Relaxed structures: La4Ti3O12

In La4Ti3O12, one Ti atom in 6 (site 2 of 2) was replaced by Mn or Mo. All runs used one cell of 38 atoms, in which the atoms and the lattice relaxed.

La4Ti3O12 (R-3), relaxed in r2SCAN+rVV10:
{"group": "R-3", "cell": {"a": 5.546, "c": 26.092}, "sites": [["La", "6c", 0, 0, 0.1339], ["La", "6c", 0, 0, 0.2877], ["O", "18f", 0.0007, 0.5575, 0.708], ["O", "18f", 0.0068, 0.5686, 0.8775], ["Ti", "3a", 0, 0, 0], ["Ti", "6c", 0, 0, 0.4247]]}

Mn substituting for Ti (site 2 of 2) in La4Ti3O12 (R-3), 1 in 6, spin-polarized, relaxed in r2SCAN:
38
Lattice="-5.5362 0 0 -2.7681 4.7945 0 2.7681 1.5982 -17.4786" pbc="T T T"
O -3.072 3.188 -16.427
O -1.225 5.334 -16.427
O -4.007 5.861 -16.427
La 0 3.196 -16.297
Ti -2.768 4.794 -15.101
O 0.358 1.628 -14.291
O -1.537 3.67 -14.291
O -4.357 4.29 -14.291
La -2.768 1.598 -13.949
La 0 3.196 -12.233
O -1.228 1.129 -11.955
O -3.132 3.166 -11.955
O -1.176 5.294 -11.955
Ti -2.768 4.794 -11.123
La -2.768 1.598 -9.924
O 0.318 1.604 -9.83
O -1.538 3.717 -9.83
O -4.316 4.268 -9.83
Ti -5.536 3.196 -8.724
O -1.225 2.124 -7.66
O -3.995 2.672 -7.66
O -5.853 4.794 -7.66
La -2.768 4.794 -7.524
Ti -2.768 1.598 -6.328
O -4.366 1.101 -5.528
O -2.4 3.23 -5.528
O -4.307 5.258 -5.528
La -5.536 3.196 -5.179
La -2.768 4.794 -3.471
O -1.228 2.12 -3.179
O -3.99 2.671 -3.179
O -5.854 4.798 -3.179
Mn -2.768 1.598 -2.296
La -5.536 3.196 -1.242
O -1.542 0.556 -1.116
O -4.284 1.057 -1.116
O -2.479 3.181 -1.116
Ti -2.768 4.794 -0.006

Mn substituting for Ti (site 2 of 2) in La4Ti3O12 (R-3), 1 in 6, spin-polarized, relaxed in PBEsol:
38
Lattice="-5.5035 0 0 -2.7517 4.7661 0 2.7517 1.5887 -17.3001" pbc="T T T"
O -3.06 3.174 -16.255
O -1.219 5.295 -16.255
O -3.976 5.829 -16.255
La 0 3.177 -16.129
Ti -2.752 4.766 -14.943
O 0.361 1.629 -14.137
O -1.521 3.639 -14.137
O -4.343 4.264 -14.137
La -2.752 1.589 -13.814
La 0 3.177 -12.111
O -1.228 1.132 -11.841
O -3.118 3.137 -11.841
O -1.158 5.263 -11.841
Ti -2.752 4.766 -11.017
La -2.752 1.589 -9.828
O 0.321 1.59 -9.731
O -1.535 3.693 -9.731
O -4.29 4.249 -9.731
Ti -5.503 3.177 -8.634
O -1.219 2.104 -7.574
O -3.965 2.659 -7.574
O -5.824 4.769 -7.574
La -2.752 4.766 -7.443
Ti -2.752 1.589 -6.255
O -4.352 1.094 -5.46
O -2.38 3.222 -5.46
O -4.275 5.217 -5.46
La -5.503 3.177 -5.13
La -2.752 4.766 -3.436
O -1.213 2.108 -3.154
O -3.971 2.662 -3.154
O -5.823 4.763 -3.154
Mn -2.752 1.589 -2.28
La -5.503 3.177 -1.231
O -1.537 0.55 -1.11
O -4.258 1.056 -1.11
O -2.46 3.16 -1.11
Ti -2.752 4.766 -0.013

Mn substituting for Ti (site 2 of 2) in La4Ti3O12 (R-3), 1 in 6, spin-polarized, relaxed in r2SCAN+rVV10:
38
Lattice="-5.5198 0 0 -2.7599 4.7803 0 2.7599 1.5934 -17.3985" pbc="T T T"
O -3.055 3.18 -16.346
O -1.227 5.325 -16.346
O -3.998 5.836 -16.346
La 0 3.187 -16.226
Ti -2.76 4.78 -15.027
O 0.347 1.629 -14.219
O -1.522 3.665 -14.219
O -4.344 4.266 -14.219
La -2.76 1.593 -13.896
La 0 3.187 -12.181
O -1.234 1.121 -11.905
O -3.113 3.151 -11.905
O -1.173 5.289 -11.905
Ti -2.76 4.78 -11.079
La -2.76 1.593 -9.88
O 0.309 1.596 -9.783
O -1.532 3.715 -9.783
O -4.297 4.25 -9.783
Ti -5.52 3.187 -8.684
O -1.226 2.124 -7.618
O -3.986 2.656 -7.618
O -5.827 4.78 -7.618
La -2.76 4.78 -7.494
Ti -2.76 1.593 -6.292
O -4.353 1.086 -5.495
O -2.403 3.227 -5.495
O -4.284 5.248 -5.495
La -5.52 3.187 -5.166
La -2.76 4.78 -3.461
O -1.227 2.125 -3.171
O -3.987 2.655 -3.171
O -5.825 4.781 -3.171
Mn -2.76 1.593 -2.292
La -5.52 3.187 -1.237
O -1.534 0.564 -1.111
O -4.265 1.047 -1.111
O -2.481 3.17 -1.111
Ti -2.76 4.78 -0.01

Mo substituting for Ti (site 2 of 2) in La4Ti3O12 (R-3), 1 in 6, spin-polarized, relaxed in r2SCAN:
38
Lattice="-5.5869 0 0 -2.7935 4.8384 0 2.7935 1.6128 -17.4459" pbc="T T T"
Ti -2.793 1.613 -17.428
O -3.133 3.226 -16.367
O -1.227 5.35 -16.367
O -4.02 5.939 -16.367
La 0 3.226 -16.199
Ti -2.793 4.838 -15.062
O 0.381 1.637 -14.245
O -1.566 3.69 -14.245
O -4.402 4.35 -14.245
La -2.793 1.613 -13.913
La 0 3.226 -12.202
O -1.228 1.149 -11.921
O -3.174 3.201 -11.921
O -1.185 5.327 -11.921
Ti -2.793 4.838 -11.106
La -2.793 1.613 -9.909
O 0.335 1.621 -9.811
O -1.557 3.738 -9.811
O -4.365 4.318 -9.811
Ti -5.587 3.226 -8.718
O -1.225 2.133 -7.655
O -4.028 2.711 -7.655
O -5.921 4.833 -7.655
La -2.793 4.838 -7.526
Ti -2.793 1.613 -6.335
O -4.397 1.117 -5.533
O -2.421 3.249 -5.533
O -4.356 5.311 -5.533
La -5.587 3.226 -5.208
La -2.793 4.838 -3.527
O -1.136 2.116 -3.216
O -4.058 2.796 -3.216
O -5.98 4.764 -3.216
Mo -2.793 1.613 -2.305
La -5.587 3.226 -1.208
O -1.536 0.501 -1.101
O -4.386 1.08 -1.101
O -2.459 3.258 -1.101

Mo substituting for Ti (site 2 of 2) in La4Ti3O12 (R-3), 1 in 6, spin-polarized, relaxed in PBEsol:
38
Lattice="-5.5504 0 0 -2.7752 4.8068 0 2.7752 1.6023 -17.2836" pbc="T T T"
Ti -2.775 1.602 -17.268
O -3.116 3.214 -16.212
O -1.226 5.308 -16.212
O -3.984 5.898 -16.212
La 0 3.205 -16.037
Ti -2.775 4.807 -14.922
O 0.384 1.638 -14.102
O -1.549 3.656 -14.102
O -4.385 4.32 -14.102
La -2.775 1.602 -13.788
La 0 3.205 -12.096
O -1.227 1.15 -11.815
O -3.158 3.169 -11.815
O -1.166 5.295 -11.815
Ti -2.775 4.807 -11.008
La -2.775 1.602 -9.823
O 0.337 1.606 -9.72
O -1.553 3.712 -9.72
O -4.334 4.296 -9.72
Ti -5.55 3.205 -8.639
O -1.218 2.113 -7.575
O -3.996 2.695 -7.575
O -5.886 4.805 -7.575
La -2.775 4.807 -7.454
Ti -2.775 1.602 -6.272
O -4.381 1.108 -5.472
O -2.4 3.24 -5.472
O -4.32 5.266 -5.472
La -5.55 3.205 -5.173
La -2.775 4.807 -3.497
O -1.133 2.109 -3.199
O -4.035 2.771 -3.199
O -5.933 4.734 -3.199
Mo -2.775 1.602 -2.282
La -5.55 3.205 -1.194
O -1.533 0.508 -1.097
O -4.344 1.074 -1.097
O -2.448 3.225 -1.097

Mo substituting for Ti (site 2 of 2) in La4Ti3O12 (R-3), 1 in 6, spin-polarized, relaxed in r2SCAN+rVV10:
38
Lattice="-5.5715 0 0 -2.7857 4.825 0 2.7857 1.6083 -17.3612" pbc="T T T"
Ti -2.786 1.608 -17.345
O -3.117 3.219 -16.284
O -1.229 5.341 -16.284
O -4.011 5.915 -16.284
La 0 3.217 -16.126
Ti -2.786 4.825 -14.983
O 0.371 1.638 -14.169
O -1.552 3.684 -14.169
O -4.39 4.327 -14.169
La -2.786 1.608 -13.854
La 0 3.217 -12.147
O -1.233 1.141 -11.868
O -3.157 3.187 -11.868
O -1.181 5.323 -11.868
Ti -2.786 4.825 -11.059
La -2.786 1.608 -9.863
O 0.326 1.614 -9.763
O -1.551 3.735 -9.763
O -4.347 4.301 -9.763
Ti -5.571 3.217 -8.677
O -1.227 2.133 -7.612
O -4.02 2.696 -7.612
O -5.896 4.821 -7.612
La -2.786 4.825 -7.492
Ti -2.786 1.608 -6.298
O -4.385 1.103 -5.498
O -2.423 3.246 -5.498
O -4.335 5.301 -5.498
La -5.571 3.217 -5.195
La -2.786 4.825 -3.508
O -1.133 2.121 -3.206
O -4.056 2.783 -3.206
O -5.954 4.746 -3.206
Mo -2.786 1.608 -2.303
La -5.571 3.217 -1.2
O -1.528 0.506 -1.097
O -4.369 1.071 -1.097
O -2.46 3.248 -1.097
